Relaxed structures: Mg3Nb6O11

In Mg3Nb6O11, one Nb atom in 12 was replaced by Mo or W. All runs used one cell of 40 atoms, in which the atoms and the lattice relaxed.

Mo substituting for Nb in Mg3Nb6O11 (P-3m1), 1 in 12, spin-polarized, relaxed in r2SCAN:
40
Lattice="6.0399 0.0016 -0.0029 -3.0186 5.2315 0.0029 -0.0071 0.0041 14.9048" pbc="T T T"
Mg -3.013 5.228 0.008
Mg 0.011 3.482 0.579
O 0.008 1.624 1.296
O -1.596 4.41 1.313
O 1.619 4.414 1.296
O 3.006 1.753 1.418
Nb 1.399 0.802 2.604
Nb 4.641 0.809 2.596
Nb 3.027 3.62 2.604
O -1.503 2.618 3.732
O 1.528 2.606 3.743
O 0.003 5.226 3.732
Mo -1.66 4.447 4.839
Nb -0.007 1.621 4.866
Nb 1.614 4.428 4.866
O -0.031 3.507 6.015
O 1.394 0.826 6.161
O 4.63 0.815 6.157
O 3.003 3.613 6.161
Mg 3.014 1.748 6.862
Mg -3.009 5.226 7.448
Mg -0.007 3.493 8.002
O -0.004 1.637 8.736
O -1.606 4.416 8.744
O 1.601 4.418 8.736
O 3.015 1.748 8.837
Nb 1.394 0.812 10.033
Nb 4.637 0.812 10.029
Nb 3.016 3.62 10.033
O 3.016 0.004 11.177
O -1.514 2.618 11.179
O 1.507 2.619 11.179
Nb -0.004 1.618 12.32
Nb -1.624 4.426 12.321
Nb 1.618 4.428 12.32
O -0.002 3.49 13.514
O 1.41 0.817 13.619
O 4.622 0.82 13.617
O 3.019 3.603 13.619
Mg 3.015 1.748 14.34

Mo substituting for Nb in Mg3Nb6O11 (P-3m1), 1 in 12, spin-polarized, relaxed in PBEsol (doubtful):
40
Lattice="6.0062 0.0025 0.0011 -3.0009 5.2028 -0.0011 0.0028 -0.0016 14.9026" pbc="T T T"
Mg 6.004 0.004 0.005
Mg 0.01 3.465 0.578
O 0.004 1.616 1.306
O -1.594 4.39 1.312
O 1.608 4.393 1.306
O 2.988 1.745 1.426
Nb 1.396 0.799 2.607
Nb 4.609 0.809 2.608
Nb 3.011 3.597 2.607
O -1.495 2.621 3.747
O 1.516 2.595 3.741
O -0.012 5.19 3.747
Mo -1.648 4.422 4.816
Nb 0 1.612 4.864
Nb 1.61 4.4 4.864
O -0.023 3.483 6.006
O 1.402 0.801 6.138
O 3.013 3.591 6.138
O 4.619 0.803 6.164
Mg 3.011 1.732 6.862
Mg -2.981 5.191 7.449
Mg 0.001 3.469 7.998
O 0.007 1.623 8.742
O -1.588 4.387 8.748
O 1.603 4.388 8.742
O 3.005 1.735 8.832
Nb 1.401 0.806 10.036
Nb 4.613 0.807 10.033
Nb 3.008 3.588 10.036
O 3.007 0 11.175
O -1.498 2.599 11.174
O 1.506 2.601 11.176
Nb 0.003 1.612 12.314
Nb -1.601 4.394 12.314
Nb 1.611 4.397 12.314
O 0.006 3.467 13.513
O 1.408 0.81 13.607
O 4.602 0.813 13.606
O 3.008 3.581 13.607
Mg 3.004 1.736 14.341

Mo substituting for Nb in Mg3Nb6O11 (P-3m1), 1 in 12, spin-polarized, relaxed in r2SCAN+D3(BJ)-ATM:
40
Lattice="6.0274 0.0015 -0.0028 -3.0124 5.2206 0.0028 -0.0068 0.0039 14.8722" pbc="T T T"
Mg -3.007 5.218 0.007
Mg 0.011 3.475 0.576
O 0.008 1.623 1.29
O -1.591 4.4 1.307
O 1.613 4.404 1.29
O 3 1.75 1.413
Nb 1.396 0.801 2.597
Nb 4.631 0.808 2.589
Nb 3.02 3.612 2.597
O -1.5 2.613 3.725
O 1.525 2.601 3.735
O 0.002 5.215 3.725
Mo -1.657 4.438 4.829
Nb -0.007 1.618 4.857
Nb 1.61 4.419 4.857
O -0.031 3.5 6.004
O 1.393 0.825 6.15
O 4.62 0.814 6.147
O 2.997 3.603 6.15
Mg 3.009 1.744 6.848
Mg -3.002 5.215 7.432
Mg -0.007 3.485 7.983
O -0.003 1.636 8.714
O -1.601 4.406 8.722
O 1.597 4.407 8.714
O 3.009 1.744 8.816
Nb 1.393 0.81 10.01
Nb 4.627 0.81 10.006
Nb 3.01 3.611 10.01
O 3.01 0.004 11.152
O -1.511 2.612 11.155
O 1.504 2.613 11.155
Nb -0.004 1.615 12.294
Nb -1.619 4.416 12.295
Nb 1.615 4.418 12.294
O -0.002 3.482 13.487
O 1.409 0.816 13.592
O 4.611 0.819 13.59
O 3.013 3.594 13.592
Mg 3.009 1.744 14.31

W substituting for Nb in Mg3Nb6O11 (P-3m1), 1 in 12, relaxed in r2SCAN:
40
Lattice="6.0366 0.0008 0.0022 -3.0176 5.2283 -0.0022 0.0055 -0.0032 14.9166" pbc="T T T"
Mg 6.031 0.004 0.005
Mg 0.002 3.485 0.573
O -0.003 1.629 1.294
O -1.607 4.414 1.29
O 1.606 4.417 1.294
O 3.008 1.749 1.43
Nb 1.39 0.802 2.602
Nb 4.64 0.807 2.609
Nb 3.02 3.625 2.602
O 1.525 2.606 3.746
O -1.499 2.649 3.769
O -0.024 5.202 3.769
W -1.663 4.446 4.819
Nb 0.005 1.604 4.865
Nb 1.632 4.423 4.865
O -0.042 3.51 6.006
O 1.435 0.777 6.155
O 4.652 0.8 6.192
O 3.063 3.598 6.155
Mg 3.042 1.73 6.877
Mg -2.997 5.216 7.46
Mg -0.002 3.487 8.005
O 0.01 1.632 8.737
O -1.596 4.408 8.746
O 1.611 4.405 8.737
O 3.022 1.742 8.844
Nb 1.403 0.806 10.044
Nb 4.644 0.805 10.04
Nb 3.022 3.611 10.044
O 3.022 -0.001 11.185
O 1.513 2.612 11.186
O 4.531 2.612 11.185
Nb 0.002 1.613 12.327
Nb -1.617 4.42 12.328
Nb 1.624 4.421 12.327
O 0.004 3.484 13.52
O 1.416 0.815 13.628
O 4.624 0.817 13.628
O 3.021 3.595 13.628
Mg 3.02 1.743 14.359

W substituting for Nb in Mg3Nb6O11 (P-3m1), 1 in 12, relaxed in PBEsol:
40
Lattice="6.0087 0.0003 0.0022 -3.0041 5.2038 -0.0022 0.0054 -0.0031 14.9109" pbc="T T T"
Mg 6.002 0.004 0.003
Mg 0.001 3.469 0.575
O -0.004 1.62 1.305
O -1.602 4.394 1.3
O 1.6 4.398 1.305
O 2.993 1.741 1.427
Nb 1.39 0.801 2.602
Nb 4.611 0.807 2.611
Nb 3.006 3.6 2.602
O 1.517 2.594 3.743
O -1.49 2.635 3.766
O -0.023 5.177 3.766
W -1.649 4.422 4.816
Nb 0.006 1.601 4.86
Nb 1.621 4.398 4.86
O -0.042 3.493 6.003
O 1.428 0.772 6.142
O 3.05 3.582 6.142
O 4.633 0.795 6.178
Mg 3.029 1.721 6.874
Mg -2.984 5.192 7.461
Mg -0.003 3.471 8.004
O 0.009 1.623 8.745
O 1.603 4.385 8.745
O 3.007 1.733 8.839
O -1.591 4.388 8.753
Nb 1.402 0.806 10.044
Nb 4.616 0.805 10.04
Nb 3.007 3.587 10.044
O 3.008 -0.001 11.181
O 1.506 2.6 11.182
O 4.509 2.6 11.181
Nb 0.002 1.612 12.319
Nb -1.604 4.396 12.32
Nb 1.609 4.396 12.319
O 0.003 3.468 13.517
O 1.408 0.811 13.612
O 4.603 0.812 13.613
O 3.006 3.58 13.612
Mg 3.005 1.734 14.35

W substituting for Nb in Mg3Nb6O11 (P-3m1), 1 in 12, relaxed in r2SCAN+D3(BJ)-ATM:
40
Lattice="6.0243 0.0009 0.0023 -3.0114 5.2177 -0.0023 0.0056 -0.0033 14.8839" pbc="T T T"
Mg 6.018 0.004 0.005
Mg 0.002 3.478 0.571
O -0.003 1.628 1.288
O -1.603 4.404 1.284
O 1.601 4.407 1.288
O 3.002 1.746 1.425
Nb 1.388 0.801 2.595
Nb 4.629 0.806 2.602
Nb 3.013 3.616 2.595
O 1.522 2.6 3.737
O -1.496 2.643 3.76
O -0.024 5.193 3.76
W -1.659 4.437 4.81
Nb 0.005 1.601 4.856
Nb 1.629 4.414 4.856
O -0.042 3.503 5.994
O 1.433 0.777 6.144
O 3.057 3.589 6.144
O 4.641 0.799 6.181
Mg 3.036 1.726 6.863
Mg -2.99 5.205 7.444
Mg -0.002 3.48 7.986
O 0.01 1.63 8.715
O -1.591 4.398 8.724
O 1.606 4.395 8.715
O 3.016 1.738 8.823
Nb 1.4 0.805 10.021
Nb 4.634 0.804 10.017
Nb 3.016 3.603 10.021
O 3.016 -0.001 11.16
O 1.51 2.607 11.161
O 4.522 2.607 11.16
Nb 0.003 1.61 12.302
Nb -1.613 4.41 12.302
Nb 1.62 4.411 12.302
O 0.004 3.477 13.493
O 1.415 0.815 13.601
O 4.613 0.816 13.602
O 3.015 3.586 13.601
Mg 3.014 1.739 14.328
